Relaxed structures from a DFT study of interstitial Cr in Ga2O3 (C2/m)

They can include metastable forms and reference structures, such as a clean host or a free molecule. Learned potentials proposed many of the starting structures, and made any amorphous part.

A periodic cell (CrGa64O96, charge +6), relaxed in r2SCAN:
161
Lattice="0 -12.1589 0 10.8679 0 5.6456 -2.7772 -6.0795 11.2817" pbc="T T T"
Ga 0.147 -0.212 0.438
Ga 0.148 -8.898 0.457
O -0.06 -10.64 1.367
O -0.252 -4.554 1.417
O -0.369 -1.566 1.504
Ga 0.741 -6.087 1.699
Ga 0.744 -3.019 1.699
Cr 1.569 -10.644 2.195
O 3.419 -10.643 2.238
O 3.564 -7.637 2.162
O 3.539 -4.567 2.213
O 3.565 -1.5 2.162
O 1.319 -11.926 3.151
O 1.316 -9.365 3.159
O 1.239 -6.098 3.464
O 1.243 -3.027 3.464
Ga 4.017 -7.583 3.942
Ga 4.013 -1.549 3.943
Ga 4.071 -4.566 3.986
O -0.993 -10.647 4.148
Ga 4.042 -10.646 4.086
O -1.026 -13.674 4.25
O 5.01 -12.164 4.2
O 5.011 -9.128 4.201
O 5.06 -6.102 4.233
O 5.058 -3.027 4.234
O -1.028 -7.619 4.255
O -1.028 -4.564 4.295
Ga 6.878 -12.178 4.578
Ga 6.879 -9.113 4.572
Ga 6.972 -6.068 4.551
Ga 0.881 -4.564 4.591
Ga 6.971 -3.057 4.552
Ga 0.797 -13.83 4.731
Ga 0.798 -7.461 4.725
Ga 0.677 -10.646 4.959
O 2.666 -13.615 5.236
O 2.599 -10.647 5.244
O 2.668 -7.674 5.235
O 8.848 -6.101 5.305
O 2.739 -4.565 5.313
O 8.848 -3.028 5.307
O 9.093 -12.128 5.392
O 9.105 -9.177 5.398
O 6.803 -4.565 5.943
O 0.607 -12.232 5.984
O 6.765 -10.646 5.951
O 0.609 -9.06 5.984
O 6.801 -7.676 5.973
O 0.677 -6.045 6.046
O 0.676 -3.087 6.047
O 6.8 -1.46 5.972
Ga 2.559 -12.195 6.719
Ga 8.525 -10.642 6.734
Ga 2.558 -9.096 6.716
Ga 2.575 -6.052 6.735
Ga 8.704 -4.561 6.679
Ga 2.576 -3.082 6.736
Ga 8.58 -7.523 6.771
Ga 8.588 -1.601 6.762
O 4.454 -12.157 6.938
O -1.65 -10.648 6.898
O 4.451 -9.14 6.936
O -1.693 -13.74 7.045
O -1.694 -7.56 7.048
O 4.469 -6.091 6.978
O 4.469 -3.043 6.979
O -1.71 -4.572 7.077
O 10.492 -7.542 7.156
Ga -0.677 -15.238 7.323
Ga 5.442 -13.678 7.284
Ga -0.767 -12.194 7.303
Ga 5.421 -10.648 7.322
Ga -0.763 -9.105 7.305
Ga 5.437 -7.619 7.281
Ga -0.674 -6.064 7.325
Ga 5.486 -4.568 7.263
O 2.18 -13.697 7.836
O 8.316 -12.152 7.849
O 2.16 -10.646 7.802
O 2.181 -7.595 7.837
O 8.319 -9.132 7.851
O 8.251 -6.03 7.873
O 2.183 -4.567 7.9
O 8.252 -3.091 7.871
O 5.925 -13.663 9.047
O -0.227 -12.138 9.043
O -0.228 -9.167 9.044
O 5.925 -7.634 9.043
O 5.899 -4.567 9.04
O -0.208 -15.208 9.109
O 5.95 -10.647 9.062
O -0.198 -6.098 9.11
Ga 2.702 -13.678 9.6
Ga 8.806 -12.172 9.616
Ga 2.622 -10.649 9.601
Ga 8.806 -9.124 9.62
Ga 2.704 -7.617 9.601
Ga 8.843 -6.074 9.602
Ga 8.839 -3.055 9.602
Ga 2.723 -4.568 9.653
O 3.662 -15.189 9.94
O 3.651 -12.142 9.873
O 3.65 -9.154 9.872
O 3.664 -6.105 9.942
Ga -0.47 -13.625 10.146
Ga -0.469 -7.678 10.146
Ga -0.493 -16.732 10.213
Ga 5.578 -15.198 10.174
Ga 5.565 -12.158 10.222
Ga 5.561 -9.137 10.222
Ga 5.581 -6.097 10.169
Ga -0.585 -10.653 10.265
O 7.482 -15.193 10.867
O 1.325 -13.715 10.896
O 7.488 -12.161 10.917
O 1.293 -10.647 10.927
O 7.486 -9.138 10.918
O 1.328 -7.582 10.896
O 7.481 -6.104 10.863
O 1.365 -16.725 10.995
O 5.404 -13.656 11.599
O -0.746 -12.224 11.612
O 5.422 -10.649 11.637
O -0.744 -9.066 11.611
O 5.401 -7.642 11.595
O 5.404 -4.566 11.556
O -0.799 -15.402 11.748
O -0.793 -5.891 11.749
Ga 7.304 -4.57 12.144
Ga 7.284 -13.671 12.238
Ga 7.283 -7.632 12.233
Ga 1.268 -15.144 12.257
Ga 1.156 -12.151 12.345
Ga 7.274 -10.649 12.347
Ga 1.159 -9.142 12.343
Ga 1.263 -6.154 12.255
O 3.063 -9.106 12.65
O 3.102 -15.234 12.732
O 3.061 -12.185 12.651
O 3.1 -6.059 12.731
Ga 4.178 -16.727 12.946
Ga 4.103 -13.683 12.937
Ga 4.048 -10.646 12.908
Ga 4.104 -7.607 12.937
O 6.824 -15.229 13.322
O 6.811 -6.074 13.311
O 7.024 -12.204 13.505
O 7.019 -9.095 13.508
O 4.615 -13.717 14.725
O 4.574 -10.642 14.675
O 4.619 -7.568 14.725
O 4.67 -16.725 14.763
Ga 7.253 -15.287 15.02
Ga 7.233 -6.055 15.008
Ga 7.402 -12.197 15.293
Ga 7.406 -9.115 15.296
O 8.338 -16.757 15.554
O 8.393 -10.655 15.565
O 8.373 -13.849 15.684
O 8.372 -7.462 15.681

A periodic cell (CrGa64O96, charge +1, atomic moments summing to 4.2 μB), relaxed in r2SCAN:
161
Lattice="0 -12.1589 0 10.8679 0 5.6456 -2.7772 -6.0795 11.2817" pbc="T T T"
O -0.306 -7.608 1.383
O -0.296 -4.589 1.387
Ga 0.498 -12.225 1.487
Ga 0.659 -9.136 1.636
Ga 0.706 -6.101 1.667
Ga 0.715 -3.086 1.674
O 3.572 -7.592 2.204
O 3.548 -4.545 2.211
O 3.586 -1.477 2.196
O 3.957 -10.552 2.271
Cr 2.287 -11.185 2.924
O 0.771 -12.224 3.42
O 1.111 -9.211 3.444
O 1.185 -6.109 3.438
O 1.164 -3.055 3.449
Ga 4.027 -7.555 3.976
Ga 4.03 -4.538 3.983
Ga 4.036 -1.505 3.983
Ga 4.345 -10.588 4.199
O 5.123 -12.211 4.323
O 5.129 -8.989 4.335
O 5.033 -6.051 4.265
O 5.029 -3.023 4.264
Ga 0.736 -13.739 4.633
Ga 7.015 -12.184 4.593
Ga 7.022 -9.065 4.595
Ga 0.806 -7.615 4.593
Ga 6.945 -6.06 4.604
Ga 0.812 -4.587 4.598
Ga 6.94 -3.054 4.6
Ga 0.567 -10.623 4.768
O 2.661 -13.649 5.256
O 8.848 -12.172 5.29
O 2.75 -10.664 5.256
O 8.846 -9.111 5.291
O 2.687 -7.636 5.273
O 8.84 -6.074 5.301
O 2.693 -4.561 5.288
O 8.819 -3.068 5.294
O 0.611 -12.146 6.013
O 6.762 -10.642 5.998
O 0.624 -9.13 6.021
O 6.791 -7.573 6.003
O 0.644 -6.098 5.992
O 6.763 -4.567 5.997
O 0.632 -3.049 6.01
O 6.771 -1.542 6.002
Ga 2.54 -12.163 6.676
Ga 8.603 -10.638 6.695
Ga 2.547 -9.128 6.688
Ga 8.656 -7.584 6.696
Ga 2.528 -6.086 6.685
Ga 8.658 -4.577 6.694
Ga 2.525 -3.048 6.686
Ga 8.607 -1.575 6.698
O -1.691 -13.688 7.049
O 4.447 -12.162 7.023
O -1.688 -10.638 7.029
O 10.495 -10.63 6.967
O 4.454 -9.141 7.018
O -1.69 -7.591 7.027
O 4.433 -6.096 7.01
O -1.69 -4.564 7.029
O 4.429 -3.046 7.005
O 10.505 -1.632 6.971
Ga -0.697 -15.208 7.331
Ga 5.433 -13.691 7.309
Ga -0.715 -12.165 7.349
Ga 5.458 -10.653 7.346
Ga -0.717 -9.111 7.346
Ga 5.447 -7.61 7.3
Ga -0.683 -6.076 7.309
Ga 5.429 -4.571 7.302
O 2.165 -13.679 7.829
O 8.302 -12.188 7.836
O 2.169 -10.647 7.831
O 8.257 -9.108 7.835
O 2.168 -7.612 7.832
O 2.158 -4.569 7.841
O 8.297 -6.084 7.862
O 8.262 -3.082 7.86
O -0.2 -15.205 9.101
O 5.919 -13.684 9.08
O -0.198 -12.162 9.101
O 5.942 -10.647 9.105
O -0.197 -9.125 9.096
O 5.912 -7.612 9.078
O -0.197 -6.083 9.082
O 5.904 -4.566 9.074
Ga 2.655 -13.682 9.601
Ga 8.727 -12.203 9.617
Ga 2.635 -10.651 9.611
Ga 8.692 -9.095 9.609
Ga 2.665 -7.614 9.598
Ga 8.781 -6.096 9.63
Ga 2.661 -4.569 9.604
Ga 8.74 -3.089 9.627
O 3.645 -15.203 9.883
O 3.645 -12.162 9.898
O 9.631 -10.632 9.931
O 3.642 -9.137 9.899
O 9.769 -7.626 9.907
O 3.647 -6.091 9.896
O 9.778 -4.581 9.919
O 9.703 -13.728 9.957
Ga -0.566 -16.727 10.246
Ga 5.55 -15.205 10.239
Ga -0.568 -7.604 10.233
Ga 5.559 -6.085 10.234
Ga -0.567 -13.684 10.253
Ga 5.551 -12.169 10.254
Ga -0.573 -10.643 10.256
Ga 5.543 -9.123 10.252
O 1.338 -16.732 10.943
O 7.427 -15.216 10.945
O 1.327 -13.677 10.924
O 1.316 -10.638 10.936
O 1.331 -7.598 10.918
O 7.445 -6.086 10.933
O 7.43 -12.17 10.953
O 7.418 -9.111 10.955
O 5.395 -13.673 11.63
O -0.735 -12.171 11.646
O 5.378 -10.642 11.647
O -0.733 -9.11 11.648
O 5.39 -7.606 11.629
O -0.751 -6.076 11.639
O 5.388 -4.565 11.627
O -0.711 -15.232 11.678
Ga 1.271 -6.104 12.249
Ga 1.23 -15.143 12.297
Ga 7.272 -13.683 12.336
Ga 1.15 -12.141 12.335
Ga 7.262 -10.642 12.343
Ga 1.151 -9.117 12.332
Ga 7.268 -7.601 12.333
Ga 7.269 -4.561 12.326
O 3.127 -15.155 12.62
O 3.129 -6.091 12.646
O 3.052 -12.148 12.662
O 3.053 -9.107 12.664
Ga 4.074 -16.698 12.95
Ga 4.091 -13.639 12.956
Ga 4.044 -10.629 12.951
Ga 4.094 -7.617 12.96
O 6.904 -15.204 13.496
O 6.924 -12.163 13.502
O 6.918 -9.118 13.501
O 6.89 -6.078 13.482
O 4.502 -16.702 14.735
O 4.58 -13.634 14.72
O 4.527 -10.634 14.719
O 4.572 -7.622 14.726
Ga 7.391 -6.084 15.241
Ga 7.403 -15.204 15.261
Ga 7.393 -12.163 15.275
Ga 7.381 -9.124 15.278
O 8.394 -16.727 15.549
O 8.397 -13.685 15.572
O 8.394 -10.64 15.561
O 8.389 -7.6 15.553

A periodic cell (CrGa64O96, charge +3, atomic moments summing to 2.7 μB), relaxed in r2SCAN:
161
Lattice="0 -12.1589 0 10.8679 0 5.6456 -2.7772 -6.0795 11.2817" pbc="T T T"
Cr -0.008 -3.043 0.255
O -0.284 -10.656 1.375
O -0.284 -7.586 1.374
Ga 0.666 -12.21 1.656
Ga 0.697 -9.121 1.655
Ga 0.665 -6.032 1.656
O 3.562 -10.674 2.189
O 3.562 -7.568 2.188
O 3.535 -4.4 2.199
Ga 2.179 -3.037 2.154
O 3.538 -1.683 2.201
O 1.19 -12.2 3.416
O 1.207 -9.122 3.415
O 1.187 -6.046 3.417
O 1.105 -3.042 3.53
Ga 4.057 -10.643 3.961
Ga 4.058 -7.598 3.96
Ga 4.081 -4.571 4.036
Ga 4.08 -1.51 4.039
O 5.077 -12.168 4.216
O 5.048 -9.121 4.234
O 5.078 -6.073 4.213
O 5.067 -3.041 4.241
Ga 0.77 -13.656 4.643
Ga 6.982 -12.145 4.604
Ga 0.842 -10.644 4.558
Ga 6.963 -9.122 4.569
Ga 0.843 -7.6 4.56
Ga 6.982 -6.099 4.605
Ga 0.774 -4.589 4.642
Ga 6.923 -3.043 4.663
O 2.703 -13.689 5.275
O 8.837 -12.156 5.319
O 2.719 -10.659 5.261
O 8.845 -9.125 5.275
O 2.719 -7.587 5.26
O 8.838 -6.092 5.321
O 2.704 -4.56 5.272
O 8.931 -3.048 5.335
O 0.648 -12.155 5.984
O 6.779 -10.64 5.971
O 0.671 -9.124 5.971
O 6.779 -7.606 5.971
O 0.648 -6.093 5.985
O 6.773 -4.552 6.002
O 0.633 -3.045 6.011
O 6.773 -1.536 6.004
Ga 2.547 -9.126 6.642
Ga 2.539 -12.165 6.671
Ga 8.674 -10.626 6.672
Ga 8.674 -7.62 6.674
Ga 2.54 -6.087 6.669
Ga 2.514 -3.045 6.691
Ga 8.592 -4.621 6.801
Ga 8.59 -1.464 6.803
O -1.694 -13.682 7.019
O 4.444 -12.169 6.986
O -1.685 -10.631 7.048
O 4.438 -9.128 7.006
O -1.685 -7.624 7.047
O 4.446 -6.085 6.985
O -1.695 -4.574 7.021
O 10.519 -4.516 7.032
O 4.429 -3.048 6.985
O 10.518 -1.567 7.026
Ga -0.708 -15.208 7.308
Ga 5.416 -13.693 7.318
Ga -0.695 -12.169 7.279
Ga 5.446 -10.647 7.273
Ga -0.649 -9.128 7.277
Ga 5.446 -7.608 7.273
Ga -0.695 -6.088 7.28
Ga 5.417 -4.562 7.317
O 2.158 -13.677 7.832
O 2.164 -10.64 7.816
O 8.311 -9.123 7.825
O 2.165 -7.613 7.816
O 2.16 -4.576 7.83
O 8.262 -12.106 7.88
O 8.265 -6.139 7.88
O 8.232 -3.043 7.864
O -0.22 -15.209 9.079
O 5.913 -13.696 9.078
O -0.238 -12.161 9.066
O 5.876 -10.65 9.053
O -0.21 -9.13 9.083
O 5.874 -7.601 9.053
O -0.236 -6.096 9.068
O 5.914 -4.556 9.077
Ga 2.712 -10.668 9.547
Ga 2.717 -7.586 9.546
Ga 2.634 -13.699 9.601
Ga 8.795 -12.149 9.632
Ga 8.821 -9.121 9.577
Ga 8.797 -6.095 9.632
Ga 2.634 -4.557 9.599
Ga 8.768 -3.044 9.627
O 3.636 -15.207 9.903
O 9.76 -13.681 9.908
O 3.639 -12.193 9.912
O 9.802 -10.641 9.916
O 9.802 -7.604 9.917
O 3.64 -6.061 9.912
O 9.761 -4.564 9.912
O 3.616 -9.128 9.985
Ga -0.584 -16.722 10.231
Ga -0.585 -13.694 10.229
Ga 5.555 -12.18 10.211
Ga -0.55 -10.666 10.175
Ga 5.567 -9.125 10.199
Ga -0.542 -7.592 10.178
Ga 5.557 -6.072 10.211
Ga 5.551 -15.206 10.252
O 1.299 -16.75 10.918
O 7.434 -15.204 10.944
O 1.298 -13.662 10.918
O 7.453 -12.181 10.918
O 1.365 -10.625 10.913
O 7.466 -9.124 10.85
O 1.368 -7.631 10.913
O 7.453 -6.067 10.917
O -0.742 -15.204 11.63
O 5.376 -13.677 11.644
O -0.741 -12.073 11.629
O 5.412 -10.682 11.579
O -0.858 -9.121 11.605
O 5.412 -7.569 11.579
O -0.738 -6.175 11.632
O 5.376 -4.575 11.644
Ga 1.635 -9.128 12.071
Ga 7.319 -10.679 12.204
Ga 7.32 -7.572 12.203
Ga 1.127 -15.201 12.326
Ga 7.26 -13.692 12.345
Ga 1.153 -12.178 12.286
Ga 1.154 -6.066 12.29
Ga 7.26 -4.561 12.346
O 3.028 -15.202 12.647
O 3.047 -12.104 12.705
O 3.048 -6.143 12.704
O 3.286 -9.124 12.786
Ga 4.025 -16.727 12.932
Ga 4.025 -13.677 12.933
Ga 4.227 -10.701 12.995
Ga 4.228 -7.547 12.995
O 6.783 -9.126 13.244
O 6.921 -15.206 13.504
O 6.934 -12.123 13.49
O 6.933 -6.131 13.488
O 4.54 -16.73 14.696
O 4.541 -13.672 14.697
O 4.687 -10.612 14.776
O 4.681 -7.632 14.777
Ga 7.058 -9.136 14.959
Ga 7.411 -15.211 15.267
Ga 7.37 -12.146 15.274
Ga 7.371 -6.117 15.273
O 8.386 -16.76 15.558
O 8.386 -13.66 15.556
O 8.277 -10.502 15.619
O 8.276 -7.76 15.616

A periodic cell (CrGa64O96, charge +5, atomic moments summing to 0.9 μB), relaxed in r2SCAN:
161
Lattice="0 -12.1589 0 10.8679 0 5.6456 -2.7772 -6.0795 11.2817" pbc="T T T"
Ga 0.097 -12.318 0.441
Ga 0.136 -8.916 0.528
O -0.2 -10.629 1.366
O -0.269 -4.539 1.409
Ga 0.73 -6.069 1.678
Ga 0.727 -3.002 1.687
Cr 1.577 -10.745 2.174
O 3.563 -7.619 2.16
O 3.532 -4.557 2.2
O 3.569 -1.492 2.164
O 3.461 -10.643 2.26
O 1.316 -12.031 3.119
O 1.292 -9.409 3.246
O 1.231 -6.095 3.44
O 1.219 -3.026 3.452
Ga 4.023 -7.589 3.938
Ga 4.025 -1.528 3.946
Ga 4.058 -4.558 3.975
Ga 4.062 -10.625 4.079
O 5.032 -12.152 4.215
O 5.043 -9.111 4.22
O 5.05 -6.092 4.225
O 5.05 -3.023 4.229
O -1.043 -7.617 4.25
O -1.046 -4.564 4.285
Ga 6.907 -12.162 4.592
Ga 6.919 -9.105 4.591
Ga 0.815 -7.515 4.645
Ga 6.961 -6.062 4.55
Ga 0.862 -4.57 4.58
Ga 6.959 -3.049 4.553
Ga 0.787 -13.805 4.704
Ga 0.716 -10.584 4.822
O 2.666 -13.626 5.228
O 2.675 -7.658 5.233
O 2.637 -10.658 5.266
O 8.833 -6.087 5.3
O 2.722 -4.558 5.295
O 8.832 -3.031 5.301
O 9.035 -12.141 5.357
O 9.05 -9.147 5.379
O 0.606 -12.187 5.915
O 6.783 -4.559 5.943
O 6.785 -10.638 5.966
O 0.612 -9.063 5.968
O 6.784 -7.648 5.973
O 0.665 -6.068 6.008
O 0.659 -3.073 6.028
O 6.781 -1.471 5.971
Ga 2.541 -12.174 6.687
Ga 2.538 -9.105 6.701
Ga 2.549 -6.062 6.705
Ga 8.684 -4.555 6.673
Ga 2.556 -3.07 6.714
Ga 8.563 -10.628 6.77
Ga 8.562 -7.51 6.768
Ga 8.568 -1.597 6.759
O -1.674 -10.641 6.917
O -1.693 -13.717 7.026
O 4.44 -12.15 6.953
O 4.437 -9.139 6.951
O -1.704 -7.562 7.042
O 4.445 -6.088 6.974
O 4.448 -3.038 6.978
O 10.465 -7.511 7.143
O -1.714 -4.574 7.059
O 10.476 -1.556 7.118
Ga -0.696 -15.228 7.305
Ga 5.424 -13.672 7.283
Ga -0.738 -12.173 7.259
Ga 5.426 -10.644 7.312
Ga -0.755 -9.105 7.277
Ga 5.42 -7.613 7.276
Ga -0.674 -6.068 7.3
Ga 5.46 -4.565 7.258
O 2.154 -13.682 7.817
O 8.281 -12.161 7.849
O 2.125 -10.646 7.806
O 2.161 -7.598 7.828
O 8.278 -9.104 7.856
O 8.232 -6.017 7.872
O 2.155 -4.566 7.873
O 8.233 -3.089 7.867
O 5.901 -13.665 9.049
O -0.246 -12.138 9.022
O -0.246 -9.153 9.031
O 5.897 -7.624 9.041
O 5.875 -4.564 9.037
O -0.236 -15.205 9.095
O 5.929 -10.645 9.064
O -0.225 -6.088 9.1
Ga 2.673 -13.676 9.585
Ga 8.785 -12.176 9.616
Ga 2.611 -10.648 9.591
Ga 8.797 -9.123 9.617
Ga 2.677 -7.612 9.593
Ga 8.828 -6.077 9.598
Ga 2.681 -4.567 9.631
Ga 8.818 -3.058 9.597
O 9.824 -10.656 9.818
O 3.633 -15.191 9.92
O 9.82 -13.679 9.882
O 3.63 -12.147 9.875
O 3.628 -9.147 9.875
O 3.636 -6.096 9.93
Ga -0.498 -13.622 10.135
Ga -0.497 -7.668 10.138
Ga -0.522 -16.722 10.207
Ga 5.549 -15.199 10.176
Ga 5.545 -12.157 10.221
Ga -0.591 -10.646 10.241
Ga 5.543 -9.132 10.214
Ga 5.554 -6.091 10.17
O 7.462 -15.192 10.864
O 1.297 -13.719 10.888
O 7.462 -12.163 10.918
O 1.279 -10.64 10.916
O 7.466 -9.132 10.913
O 1.301 -7.563 10.894
O 7.461 -6.098 10.855
O 1.336 -16.723 10.984
O 5.387 -13.66 11.602
O -0.757 -12.212 11.597
O 5.407 -10.646 11.635
O -0.759 -9.057 11.603
O 5.386 -7.636 11.59
O 5.388 -4.558 11.558
O -0.819 -15.409 11.751
O -0.83 -5.872 11.757
Ga 7.294 -4.566 12.143
Ga 7.275 -13.665 12.242
Ga 7.275 -7.633 12.226
Ga 1.228 -15.148 12.275
Ga 1.143 -12.146 12.334
Ga 1.143 -9.127 12.334
Ga 1.256 -6.13 12.271
Ga 7.259 -10.646 12.351
O 3.05 -12.175 12.643
O 3.051 -9.099 12.645
O 3.084 -15.226 12.717
O 3.099 -6.054 12.719
Ga 4.084 -13.678 12.939
Ga 4.036 -10.637 12.907
Ga 4.096 -7.602 12.938
Ga 4.158 -16.715 12.951
O 6.843 -15.224 13.332
O 6.804 -6.075 13.299
O 7.001 -12.202 13.509
O 6.994 -9.09 13.507
O 4.607 -13.705 14.721
O 4.557 -10.634 14.673
O 4.61 -7.564 14.723
O 4.668 -16.714 14.755
Ga 7.249 -15.279 15.041
Ga 7.217 -6.065 14.999
Ga 7.396 -12.199 15.295
Ga 7.394 -9.111 15.295
O 8.312 -16.767 15.553
O 8.381 -10.652 15.565
O 8.361 -13.847 15.704
O 8.354 -7.46 15.678

A periodic cell (CrGa32O48, charge +2, atomic moments summing to 3.5 μB), relaxed in r2SCAN:
81
Lattice="7.5168 1.5199 -5.6385 -6.1282 7.5993 -0.0024 4.7396 7.5993 5.6432" pbc="T T T"
O 3.42 6.132 -5.319
Ga 1.488 9.044 -5.294
Ga 5.273 6.132 -4.592
Ga 5.252 3.079 -4.505
O 0.995 7.614 -4.252
O 7.226 2.995 -4.23
Ga 8.032 4.691 -4.004
Ga 2.087 6.163 -4.011
Cr 3.134 10.235 -3.576
O 4.945 7.666 -3.474
O 4.891 1.533 -3.405
O 4.978 4.613 -3.406
O 2.52 3.027 -2.165
O 2.592 6.115 -2.25
O 8.821 7.655 -2.17
O 2.505 12.181 -2.231
O 2.62 9.2 -2.085
Ga 5.426 7.621 -1.709
Ga -0.643 9.11 -1.666
Ga 5.457 4.587 -1.632
Ga -0.627 6.036 -1.641
Ga 5.49 10.662 -1.57
O 6.441 6.12 -1.368
O 0.329 7.581 -1.366
O 6.453 12.2 -1.362
O 0.322 4.488 -1.32
O 6.442 9.118 -1.346
O 0.276 10.657 -1.341
Ga 2.266 1.477 -1.098
Ga 2.225 4.62 -1.135
Ga 2.241 7.652 -1.113
Ga 8.36 6.089 -1.046
Ga 8.304 9.13 -0.984
Ga 2.16 10.666 -0.954
O 4.066 4.505 -0.368
O -1.997 6.097 -0.373
O 4.112 7.594 -0.394
O -1.992 9.081 -0.329
O 10.328 9.144 -0.289
O 4.129 10.688 -0.314
O 4.08 13.661 -0.328
O -4.145 7.563 0.201
O 2.054 6.013 0.296
O 8.173 7.622 0.358
O 2.04 9.161 0.369
O 8.155 10.641 0.389
O 2.033 12.172 0.37
O 2.017 2.76 0.538
Ga 3.931 6.04 0.95
Ga -2.02 7.552 0.97
Ga 3.931 9.152 0.965
Ga -2.171 10.642 1.048
Ga 3.941 12.149 1.079
Ga 3.839 15.143 1.159
O -0.335 4.711 1.388
O 5.804 6.079 1.384
O -0.193 7.625 1.425
O 5.808 9.129 1.4
O -0.287 10.628 1.419
O 5.85 12.199 1.415
Ga 6.796 7.605 1.624
Ga 0.826 6.126 1.685
Ga 0.777 9.155 1.721
Ga 6.798 10.656 1.686
Ga 0.692 12.168 1.661
O 3.419 7.585 2.006
O 3.591 4.564 2.211
O 3.584 10.611 2.234
O -2.474 9.047 2.256
O 3.531 13.626 2.262
O 1.17 12.159 3.43
O 1.213 15.193 3.366
O 1.269 9.113 3.498
Ga 3.741 7.593 3.717
Ga 4.033 10.58 4.007
Ga -2.108 12.186 4
O 4.94 8.958 4.321
O -1.195 13.812 4.315
Ga 0.896 13.683 4.509
Ga 0.836 10.661 4.622
O 2.713 10.663 5.338

A periodic cell (CrGa64O96, charge +6), relaxed in r2SCAN:
161
Lattice="0 -12.1589 0 10.8679 0 5.6456 -2.7772 -6.0795 11.2817" pbc="T T T"
O -0.318 -10.65 1.41
O -0.32 -7.572 1.415
O -0.268 -1.512 1.445
O -0.263 -4.548 1.451
Ga 0.701 -3.027 1.555
Ga 0.731 -12.127 1.7
Ga 0.668 -9.11 1.657
Ga 0.728 -6.095 1.707
O 3.5 -10.651 2.177
O 3.503 -7.579 2.185
O 3.437 -4.335 2.443
O 3.409 -1.775 2.515
O 1.201 -9.11 3.43
Cr 3.171 -3.089 3.436
O 1.325 -3.044 3.405
O 1.175 -12.177 3.48
O 1.178 -6.04 3.488
Ga 3.997 -10.662 3.943
Ga 4 -7.593 3.951
O 5.109 -12.116 4.141
O 5.113 -6.136 4.14
O 4.994 -9.125 4.226
O 4.792 -3.041 4.272
Ga 7.017 -12.081 4.536
Ga 7.027 -6.155 4.523
Ga 0.803 -10.615 4.584
Ga 6.905 -9.12 4.613
Ga 0.811 -7.608 4.581
Ga 7.087 -3.038 4.561
Ga 0.704 -13.597 4.674
Ga 0.686 -4.61 4.671
O 2.771 -4.29 5.124
Ga 4.587 -13.474 5.201
Ga 4.594 -4.779 5.195
O 2.739 -13.782 5.257
O 8.808 -12.221 5.322
O 2.706 -10.685 5.307
O 2.709 -7.53 5.321
O 8.804 -5.997 5.321
O 8.844 -3.035 5.343
O 8.804 -9.112 5.35
O 6.491 -4.497 5.892
O 0.597 -3.03 5.93
O 6.514 -1.554 5.897
O 0.62 -12.167 6.027
O 6.761 -10.651 5.985
O 0.67 -9.107 5.999
O 6.761 -7.574 5.986
O 0.647 -6.033 6.036
Ga 2.437 -12.114 6.749
Ga 8.635 -10.621 6.742
Ga 2.549 -9.125 6.66
Ga 8.636 -7.609 6.741
Ga 8.741 -4.566 6.726
Ga 2.449 -3.004 6.722
Ga 8.733 -1.501 6.715
Ga 2.427 -6.157 6.802
O 4.471 -12.29 6.897
O 4.445 -5.904 6.885
O -1.705 -13.652 6.986
O 4.44 -9.099 7.004
O -1.7 -4.566 6.982
O 4.486 -2.993 7.015
O -1.693 -10.601 7.056
O -1.689 -7.612 7.052
Ga -0.763 -15.186 7.273
Ga -0.745 -12.138 7.326
Ga 5.423 -10.641 7.279
Ga -0.661 -9.108 7.322
Ga 5.429 -7.557 7.276
Ga -0.741 -6.077 7.325
Ga 5.596 -13.697 7.563
Ga 5.568 -4.46 7.552
O 2.141 -13.659 7.843
O 8.212 -12.192 7.849
O 8.221 -6.04 7.848
O 2.181 -4.55 7.8
O 8.167 -3.035 7.809
O 2.203 -10.617 7.867
O 8.257 -9.113 7.898
O 2.187 -7.641 7.894
O -0.223 -15.193 9.027
O -0.229 -12.164 9.091
O 5.815 -10.661 9.066
O -0.201 -9.113 9.12
O 5.799 -7.552 9.066
O -0.216 -6.059 9.088
O 6.008 -4.529 9.247
O 6.021 -13.687 9.261
Ga 2.644 -13.694 9.614
Ga 8.728 -12.152 9.638
Ga 2.726 -10.662 9.608
Ga 2.74 -7.57 9.631
Ga 8.725 -6.076 9.637
Ga 2.634 -4.519 9.595
Ga 8.651 -3.03 9.627
Ga 8.781 -9.11 9.666
O 3.675 -15.191 9.848
O 9.734 -13.701 9.841
O 9.724 -4.524 9.841
O 3.663 -12.2 9.891
O 9.765 -10.649 9.919
O 9.771 -7.572 9.924
O 3.655 -6.015 9.875
O 3.614 -9.12 10.03
Ga -0.615 -16.675 10.191
Ga -0.612 -13.706 10.191
Ga -0.595 -10.662 10.21
Ga 5.556 -9.11 10.225
Ga -0.595 -7.565 10.203
Ga 5.551 -12.127 10.339
Ga 5.545 -6.086 10.334
Ga 5.527 -15.19 10.429
O 1.286 -16.671 10.875
O 1.286 -13.713 10.885
O 1.355 -10.7 10.931
O 7.407 -9.105 10.936
O 1.357 -7.528 10.943
O 7.426 -15.193 11.018
O 7.43 -12.116 10.979
O 7.424 -6.104 10.973
O -0.776 -15.192 11.614
O 5.351 -13.657 11.71
O -0.702 -12.082 11.696
O 5.347 -10.621 11.658
O -0.634 -9.109 11.678
O 5.339 -7.596 11.655
O -0.7 -6.145 11.69
O 5.348 -4.566 11.705
Ga 1.291 -9.117 11.959
Ga 1.167 -12.296 12.202
Ga 1.168 -5.929 12.192
Ga 1.082 -15.191 12.338
Ga 7.246 -13.66 12.406
Ga 7.266 -10.62 12.353
Ga 7.263 -7.599 12.35
Ga 7.251 -4.56 12.399
O 2.992 -15.195 12.632
O 2.992 -12.14 12.676
O 2.989 -6.087 12.678
O 2.957 -9.111 12.778
Ga 3.991 -16.705 12.973
Ga 3.989 -13.684 12.972
Ga 4.026 -10.634 12.953
Ga 4.026 -7.587 12.961
O 6.93 -15.192 13.534
O 6.903 -12.124 13.533
O 6.877 -9.109 13.512
O 6.905 -6.095 13.526
O 4.579 -16.671 14.704
O 4.579 -13.728 14.702
O 4.507 -10.626 14.724
O 4.516 -7.608 14.727
Ga 7.343 -15.19 15.311
Ga 7.392 -12.138 15.294
Ga 7.41 -9.109 15.25
Ga 7.385 -6.081 15.29
O 8.36 -16.716 15.593
O 8.36 -13.667 15.598
O 8.376 -10.617 15.643
O 8.376 -7.6 15.635
